Crystal record: SnCd3S4 (Pm)

This crystal was built from PbCd3S4 (Pm; itself made from CdS by substitution) by replacing Pb by Sn.

How was it computed?
VASP relaxed the cell in HSE06, with PBE PAW potentials (S, Cd, Sn_d), a 450 eV cutoff, Gaussian smearing of 0.02 eV, 25% exact exchange screened at 0.2 1/Å, and energies, forces and stresses corrected to twice the k-points along each axis by r2SCAN's change. A copy was also relaxed with r2SCAN (VASP) and the machine-learned potential PET-OMat-S.

Computing times, on virtual CPUs of a shared Intel Xeon server
Method | k-points | One run
HSE06 (VASP) | 2×3×2 | not given
r2SCAN (VASP) | 4×7×4 | not given
mBJ (VASP) | 4×7×4 | not given
TM (VASP) | 4×7×4 | not given
B3LYP (PySCF) | 2×4×2 | 51 min on 1 CPU
HSE06+BSE (VASP) | 5×8×5 | not given
PET-OMat-S | n/a | under 1 s on 1 CPU
One run is the wall time to compute the 8-atom cell from scratch, at fixed geometry with those k-points, plus any analysis of its bands, orbitals and charges, which differs between methods. Semilocal runs correct the energies, forces and stresses of HSE06 (VASP) for a coarse k-mesh, and a single run's time leaves them out. The time of a method with +BSE in its name includes its semilocal bands and screening, but not the run whose gap it borrows.

The formation energy's elemental references include the S8 molecule. Optical values are for the mean permittivity over polarisations, from direct transitions, broadened by 0.1 eV or more, and lack excitons, local fields and phonons. They have a k-mesh of their own (8×12×8), which can leave them a few per cent off. For HSE06 they come from its own bands, often on a coarser mesh. The onset of absorption is not the band gap. In tests on known crystals, it was typically 23% too low in PBEsol and 8% too low in r2SCAN, but 9% too high with the hybrid HSE06. The HSE06 k-mesh is coarse, which can put its gap about 0.1 eV off.

Where are the atoms?
The crystal is monoclinic (Pm). Its primitive cell in extended XYZ format, in Å:
8
Lattice="0 7.1735 -0.1311 -4.125 0 0 0 -0.8576 7.1956" pbc="T T T"
S -2.062 0.926 1.385
S 0 4.514 2.079
S 0 0.049 5.068
S -2.062 3.69 5.847
Cd -2.062 3.493 1.029
Cd 0 -0.154 2.49
Cd -2.062 6.291 6.048
Sn 0 2.81 4.379

What does the calculation predict?
Property | HSE06 | r2SCAN | PET-OMat-S
Band gap (eV) | 1.58 | 1.24 | n/a
Formation energy (eV/atom) | −0.562 | −0.619 | −0.516
Volume per atom (Å³) | 26.56 | 26.26 | 27.47
Onset of strong absorption (10 per μm), in eV | 2.82 | 2.32 | n/a

In HSE06 the gap is indirect. PBEsol+D3(BJ) in the program GPAW disagrees on the band gap, giving 0.77 eV. All-electron WC in the program FLEUR disagrees on the band gap, giving 0.78 eV.

What is known of its stability?
At 0 K, PBEsol in the program VASP finds no imaginary vibration at the zone centre.